Relaxed structures: Mg2LaSi2

In Mg2LaSi2, one Si atom in 16 was replaced by Zn or Pb. All runs used one cell of 40 atoms, in which the atoms and the lattice relaxed.

Mg2LaSi2 (P4/mmm), relaxed in HSE06:
{"group": "P4/mmm", "cell": {"a": 4.304, "c": 5.812}, "sites": [["La", "1a", 0, 0, 0], ["Mg", "2e", 0, 0.5, 0.5], ["Si", "2h", 0.5, 0.5, 0.1987]]}

Zn substituting for Si in Mg2LaSi2 (P4/mmm), 1 in 16, relaxed in r2SCAN:
{"group": "I4mm", "cell": {"a": 12.204, "c": 11.706}, "sites": [["La", "8d", 0, 0.2493, 0.499], ["La", "8d", 0, 0.2526, 0.0023], ["Mg", "8c", 0.1243, 0.1243, 0.2493], ["Mg", "8c", 0.1246, 0.1246, 0.7492], ["Mg", "16e", 0.125, 0.3746, 0.2505], ["Si", "2a", 0, 0, 0.0966], ["Si", "2a", 0, 0, 0.3999], ["Si", "2a", 0, 0, 0.5972], ["Si", "4b", 0, 0.5, 0.0984], ["Si", "4b", 0, 0.5, 0.4005], ["Si", "8c", 0.2497, 0.2497, 0.902], ["Si", "8c", 0.2498, 0.2498, 0.6], ["Zn", "2a", 0, 0, 0.8977]]}

Zn substituting for Si in Mg2LaSi2 (P4/mmm), 1 in 16, relaxed in PBEsol:
{"group": "I4mm", "cell": {"a": 12.074, "c": 11.627}, "sites": [["La", "8d", 0, 0.2492, 0.499], ["La", "8d", 0, 0.2527, 0.0023], ["Mg", "8c", 0.1244, 0.1244, 0.2491], ["Mg", "8c", 0.1246, 0.1246, 0.7494], ["Mg", "16e", 0.125, 0.3747, 0.2505], ["Si", "2a", 0, 0, 0.0966], ["Si", "2a", 0, 0, 0.3996], ["Si", "2a", 0, 0, 0.5976], ["Si", "4b", 0, 0.5, 0.0989], ["Si", "4b", 0, 0.5, 0.4005], ["Si", "8c", 0.2497, 0.2497, 0.9016], ["Si", "8c", 0.2498, 0.2498, 0.6002], ["Zn", "2a", 0, 0, 0.8973]]}

Zn substituting for Si in Mg2LaSi2 (P4/mmm), 1 in 16, relaxed in HSE06:
{"group": "I4mm", "cell": {"a": 12.168, "c": 11.693}, "sites": [["La", "8d", 0, 0.2492, 0.4988], ["La", "8d", 0, 0.2535, 0.0028], ["Mg", "8c", 0.1243, 0.1243, 0.2494], ["Mg", "8c", 0.125, 0.125, 0.7482], ["Mg", "16e", 0.125, 0.3745, 0.2506], ["Si", "2a", 0, 0, 0.0972], ["Si", "2a", 0, 0, 0.3998], ["Si", "2a", 0, 0, 0.5969], ["Si", "4b", 0, 0.5, 0.0985], ["Si", "4b", 0, 0.5, 0.4004], ["Si", "8c", 0.2494, 0.2494, 0.902], ["Si", "8c", 0.25, 0.25, 0.6002], ["Zn", "2a", 0, 0, 0.8977]]}

Pb substituting for Si in Mg2LaSi2 (P4/mmm), 1 in 16, relaxed in r2SCAN:
{"group": "I4mm", "cell": {"a": 12.266, "c": 11.755}, "sites": [["La", "8d", 0, 0.2502, 0.4992], ["La", "8d", 0, 0.2546, 0.0031], ["Mg", "8c", 0.1258, 0.1258, 0.2526], ["Mg", "8c", 0.1288, 0.1288, 0.7419], ["Mg", "16e", 0.1245, 0.3752, 0.2507], ["Pb", "2a", 0, 0, 0.8965], ["Si", "2a", 0, 0, 0.115], ["Si", "2a", 0, 0, 0.401], ["Si", "2a", 0, 0, 0.5979], ["Si", "4b", 0, 0.5, 0.0996], ["Si", "4b", 0, 0.5, 0.4018], ["Si", "8c", 0.2486, 0.2486, 0.0978], ["Si", "8c", 0.2495, 0.2495, 0.9006]]}

Pb substituting for Si in Mg2LaSi2 (P4/mmm), 1 in 16, relaxed in PBEsol:
{"group": "I4mm", "cell": {"a": 12.134, "c": 11.68}, "sites": [["La", "8d", 0, 0.2502, 0.4992], ["La", "8d", 0, 0.2549, 0.0033], ["Mg", "8c", 0.126, 0.126, 0.2529], ["Mg", "8c", 0.1287, 0.1287, 0.7413], ["Mg", "16e", 0.1246, 0.3753, 0.2507], ["Pb", "2a", 0, 0, 0.8968], ["Si", "2a", 0, 0, 0.1152], ["Si", "2a", 0, 0, 0.4005], ["Si", "2a", 0, 0, 0.5979], ["Si", "4b", 0, 0.5, 0.0999], ["Si", "4b", 0, 0.5, 0.4016], ["Si", "8c", 0.2483, 0.2483, 0.098], ["Si", "8c", 0.2491, 0.2491, 0.9004]]}

Pb substituting for Si in Mg2LaSi2 (P4/mmm), 1 in 16, relaxed in HSE06:
{"group": "I4mm", "cell": {"a": 12.229, "c": 11.726}, "sites": [["La", "8d", 0, 0.2502, 0.4992], ["La", "8d", 0, 0.2548, 0.0032], ["Mg", "8c", 0.1258, 0.1258, 0.2527], ["Mg", "8c", 0.1287, 0.1287, 0.7417], ["Mg", "16e", 0.1245, 0.3752, 0.2507], ["Pb", "2a", 0, 0, 0.8968], ["Si", "2a", 0, 0, 0.1148], ["Si", "2a", 0, 0, 0.401], ["Si", "2a", 0, 0, 0.598], ["Si", "4b", 0, 0.5, 0.0998], ["Si", "4b", 0, 0.5, 0.4018], ["Si", "8c", 0.2486, 0.2486, 0.0979], ["Si", "8c", 0.2494, 0.2494, 0.9005]]}
